Relaxed structures: La3Ti2AlO9

Biaxial strain was applied to La3Ti2AlO9 in the (100) plane. Positive strain is tensile. The atoms and the rest of the lattice relaxed, so that the only stress is the imposed one.

La3Ti2AlO9 (P4/mmm), relaxed in r2SCAN:
{"group": "P4/mmm", "cell": {"a": 3.888, "c": 11.668}, "sites": [["Al", "1d", 0.5, 0.5, 0.5], ["La", "1a", 0, 0, 0], ["La", "2g", 0, 0, 0.3392], ["O", "1c", 0.5, 0.5, 0], ["O", "2e", 0, 0.5, 0.5], ["O", "2h", 0.5, 0.5, 0.3419], ["O", "4i", 0, 0.5, 0.1701], ["Ti", "2h", 0.5, 0.5, 0.1682]]}

La3Ti2AlO9 (P4/mmm), -1% biaxial strain in the (100) plane, relaxed in r2SCAN:
{"group": "Pmmm", "cell": {"a": 3.849, "b": 3.915, "c": 11.551}, "sites": [["Al", "1h", 0.5, 0.5, 0.5], ["La", "1a", 0, 0, 0], ["La", "2q", 0, 0, 0.3391], ["O", "1d", 0.5, 0, 0.5], ["O", "1f", 0.5, 0.5, 0], ["O", "1g", 0, 0.5, 0.5], ["O", "2r", 0, 0.5, 0.1701], ["O", "2s", 0.5, 0, 0.1701], ["O", "2t", 0.5, 0.5, 0.3418], ["Ti", "2t", 0.5, 0.5, 0.1684]]}

La3Ti2AlO9 (P4/mmm), -1% biaxial strain in the (100) plane, relaxed in PBEsol:
{"group": "Pmmm", "cell": {"a": 3.826, "b": 3.891, "c": 11.484}, "sites": [["Al", "1h", 0.5, 0.5, 0.5], ["La", "1a", 0, 0, 0], ["La", "2q", 0, 0, 0.3388], ["O", "1d", 0.5, 0, 0.5], ["O", "1f", 0.5, 0.5, 0], ["O", "1g", 0, 0.5, 0.5], ["O", "2r", 0, 0.5, 0.1698], ["O", "2s", 0.5, 0, 0.1699], ["O", "2t", 0.5, 0.5, 0.341], ["Ti", "2t", 0.5, 0.5, 0.1682]]}

La3Ti2AlO9 (P4/mmm), +1% biaxial strain in the (100) plane, relaxed in r2SCAN:
{"group": "Pmmm", "cell": {"a": 3.863, "b": 3.927, "c": 11.785}, "sites": [["Al", "1h", 0.5, 0.5, 0.5], ["La", "1a", 0, 0, 0], ["La", "2q", 0, 0, 0.3395], ["O", "1d", 0.5, 0, 0.5], ["O", "1f", 0.5, 0.5, 0], ["O", "1g", 0, 0.5, 0.5], ["O", "2r", 0, 0.5, 0.17], ["O", "2s", 0.5, 0, 0.1701], ["O", "2t", 0.5, 0.5, 0.3419], ["Ti", "2t", 0.5, 0.5, 0.168]]}

La3Ti2AlO9 (P4/mmm), +1% biaxial strain in the (100) plane, relaxed in PBEsol:
{"group": "Pmmm", "cell": {"a": 3.839, "b": 3.903, "c": 11.716}, "sites": [["Al", "1h", 0.5, 0.5, 0.5], ["La", "1a", 0, 0, 0], ["La", "2q", 0, 0, 0.3391], ["O", "1d", 0.5, 0, 0.5], ["O", "1f", 0.5, 0.5, 0], ["O", "1g", 0, 0.5, 0.5], ["O", "2r", 0, 0.5, 0.1698], ["O", "2s", 0.5, 0, 0.1699], ["O", "2t", 0.5, 0.5, 0.3409], ["Ti", "2t", 0.5, 0.5, 0.1678]]}

La3Ti2AlO9 (P4/mmm), +2% biaxial strain in the (100) plane, relaxed in r2SCAN:
{"group": "Pmmm", "cell": {"a": 3.838, "b": 3.966, "c": 11.901}, "sites": [["Al", "1h", 0.5, 0.5, 0.5], ["La", "1a", 0, 0, 0], ["La", "2q", 0, 0, 0.3398], ["O", "1d", 0.5, 0, 0.5], ["O", "1f", 0.5, 0.5, 0], ["O", "1g", 0, 0.5, 0.5], ["O", "2r", 0, 0.5, 0.17], ["O", "2s", 0.5, 0, 0.1701], ["O", "2t", 0.5, 0.5, 0.3418], ["Ti", "2t", 0.5, 0.5, 0.1678]]}

La3Ti2AlO9 (P4/mmm), +2% biaxial strain in the (100) plane, relaxed in PBEsol:
{"group": "Pmmm", "cell": {"a": 3.815, "b": 3.941, "c": 11.832}, "sites": [["Al", "1h", 0.5, 0.5, 0.5], ["La", "1a", 0, 0, 0], ["La", "2q", 0, 0, 0.3393], ["O", "1d", 0.5, 0, 0.5], ["O", "1f", 0.5, 0.5, 0], ["O", "1g", 0, 0.5, 0.5], ["O", "2r", 0, 0.5, 0.1697], ["O", "2s", 0.5, 0, 0.1699], ["O", "2t", 0.5, 0.5, 0.3408], ["Ti", "2t", 0.5, 0.5, 0.1676]]}

La3Ti2AlO9 (P4/mmm), +2% biaxial strain in the (100) plane, other dimensions held, relaxed in r2SCAN:
{"group": "Pmmm", "cell": {"a": 3.888, "b": 3.966, "c": 11.901}, "sites": [["Al", "1h", 0.5, 0.5, 0.5], ["La", "1a", 0, 0, 0], ["La", "2q", 0, 0, 0.3398], ["O", "1d", 0.5, 0, 0.5], ["O", "1f", 0.5, 0.5, 0], ["O", "1g", 0, 0.5, 0.5], ["O", "2r", 0, 0.5, 0.1699], ["O", "2s", 0.5, 0, 0.1699], ["O", "2t", 0.5, 0.5, 0.342], ["Ti", "2t", 0.5, 0.5, 0.1678]]}

La3Ti2AlO9 (P4/mmm), +2% biaxial strain in the (100) plane, other dimensions held, relaxed in PBEsol:
{"group": "Pmmm", "cell": {"a": 3.864, "b": 3.941, "c": 11.832}, "sites": [["Al", "1h", 0.5, 0.5, 0.5], ["La", "1a", 0, 0, 0], ["La", "2q", 0, 0, 0.3393], ["O", "1d", 0.5, 0, 0.5], ["O", "1f", 0.5, 0.5, 0], ["O", "1g", 0, 0.5, 0.5], ["O", "2r", 0, 0.5, 0.1696], ["O", "2s", 0.5, 0, 0.1697], ["O", "2t", 0.5, 0.5, 0.3409], ["Ti", "2t", 0.5, 0.5, 0.1676]]}
